Magnetic moments of Nb6Fe16Si7 (Fm-3m)

The starting structure is Materials Project mp-542995.

VASP relaxed the atoms and the lattice in PBE, with PBE PAW potentials (Si, Fe_pv, Nb_pv), a 520 eV cutoff, Gaussian smearing of 0.1 eV and 4×4×4 k-points along the computed cell's own vectors. The spins are collinear and spin–orbit coupling is left out, so no moment has an orbital part. An atom's moment is the part within a sphere round it, so the atoms' moments needn't add up to the cell's.

Computing times, on virtual CPUs of a shared Intel Xeon server
Method | k-points | Work | Runs | Total CPU time
PBE (VASP) | 4×4×4 | 1 cell of 29 atoms, relaxed | 2 | 5.4 h
A total includes any relaxation, mostly from another method's geometry, and further runs for band edges, spin states, other properties or references, whose cells and meshes can differ.

The PBE formation energy is against the pure elements, each relaxed by the same method, and has no fitted corrections. In a test on known compounds, such values lay typically 0.05 eV per atom from measured enthalpies, and over 0.18 in one case of ten. It doesn't show whether the crystal is stable against other compounds.

Net spin moment of the 29-atom cell: PBE gives 0.00 μB
Formation energy: PBE gives −0.441 eV/atom
Volume: PBE gives 12.19 Å³ per atom

In PBE the state given has no atom with a moment of 0.1 μB or more, and no gap or one of under 0.1 eV. Its spins started with sizes of 3 μB on Fe. The crystal was relaxed from a start with parallel spins. No antiparallel start was tried, and one might keep its moments. The relaxation kept the symmetry of the atoms and their starting spins. Any distortions of under 0.02 Å were then averaged out.

The crystal is cubic (Fm-3m). Its 29-atom cell in JSON:
{"lattice_angstrom": [[0.0, 5.6114, 5.6114], [5.6114, 0.0, 5.6114], [5.6114, 5.6114, 0.0]], "species": ["Si", "Si", "Si", "Si", "Si", "Si", "Si", "Fe", "Fe", "Fe", "Fe", "Fe", "Fe", "Fe", "Fe", "Fe", "Fe", "Fe", "Fe", "Fe", "Fe", "Fe", "Fe", "Nb", "Nb", "Nb", "Nb", "Nb", "Nb"], "fractional": [[0.5, 0.0, 0.0], [0.0, 0.5, 0.0], [0.5, 0.5, 0.0], [0.5, 0.5, 0.5], [0.0, 0.5, 0.5], [0.0, 0.0, 0.5], [0.5, 0.0, 0.5], [0.8603, 0.3799, 0.3799], [0.6201, 0.6201, 0.1397], [0.3799, 0.3799, 0.8603], [0.8263, 0.5211, 0.8263], [0.8263, 0.8263, 0.8263], [0.8263, 0.8263, 0.5211], [0.3799, 0.3799, 0.3799], [0.1397, 0.6201, 0.6201], [0.6201, 0.6201, 0.6201], [0.1737, 0.1737, 0.1737], [0.1737, 0.4789, 0.1737], [0.5211, 0.8263, 0.8263], [0.6201, 0.1397, 0.6201], [0.1737, 0.1737, 0.4789], [0.3799, 0.8603, 0.3799], [0.4789, 0.1737, 0.1737], [0.7953, 0.2047, 0.7953], [0.7953, 0.7953, 0.2047], [0.2047, 0.7953, 0.2047], [0.2047, 0.2047, 0.7953], [0.2047, 0.7953, 0.7953], [0.7953, 0.2047, 0.2047]]}

Spin moments in μB, in the same order of atoms:
PBE: 0.00 0.00 0.00 0.00 0.00 0.00 0.00 0.00 0.00 0.00 0.00 0.00 0.00 0.00 0.00 0.00 0.00 0.00 0.00 0.00 0.00 0.00 0.00 0.00 0.00 0.00 0.00 0.00 0.00